Relaxed structures: FeTi2S4

Films of FeTi2S4 with (001) faces were cut to different thicknesses. Each has the bulk's composition, and bare surfaces. The in-plane lattice was held at the bulk's, and all atoms relaxed.

FeTi2S4 (C2/m), relaxed in PBE (CP2K):
{"group": "C2/m", "cell": {"a": 12.46, "b": 3.375, "c": 5.806, "beta": 117.28}, "sites": [["Fe", "2a", 0, 0, 0], ["S", "4i", 0.1127, 0, 0.4424], ["S", "4i", 0.1172, 0.5, 0.9577], ["Ti", "4i", 0.2437, 0.5, 0.7335]]}

The (001) surface of FeTi2S4 (C2/m), 10.0 Å film, relaxed in PBE (CP2K) (doubtful):
14
Lattice="6.4549 0.0072 0 -0.8856 3.256 0 0 0 22.4501" pbc="T T F"
S 2.539 2.439 6.372
Ti 0.793 1.964 7.66
S 5.016 1.364 8.276
Fe 3.077 2.585 8.626
S 2.048 0.557 9.044
Ti 5.445 3.229 10.013
S 3.322 2.652 10.93
S 0.254 1.817 11.52
Ti 4.585 1.247 12.437
S 2.413 0.656 13.406
Fe 0.499 1.884 13.824
S 5.015 3.112 14.174
Ti 2.782 2.505 14.791
S 1.037 2.03 16.078

The (001) surface of FeTi2S4 (C2/m), 15.0 Å film, relaxed in PBE (CP2K) (doubtful):
21
Lattice="6.4549 0.0072 0 -0.8856 3.256 0 0 0 27.4565" pbc="T T F"
S 2.563 2.446 6.301
Ti 0.812 1.969 7.582
S 5.038 1.37 8.203
Fe 3.095 2.59 8.558
S 2.069 0.563 8.964
Ti 5.474 3.237 9.95
S 3.335 2.655 10.856
S 0.295 1.829 11.445
Ti 4.594 1.25 12.37
S 2.484 0.676 13.5
Fe 0.527 1.892 13.728
S 5.025 3.115 13.956
Ti 2.915 2.541 15.086
S 0.759 1.955 16.012
S 4.175 1.135 16.601
Ti 2.036 0.554 17.506
S 5.44 3.228 18.492
Fe 4.414 1.201 18.899
S 2.471 2.421 19.254
Ti 0.242 1.814 19.874
S 4.946 1.345 21.155
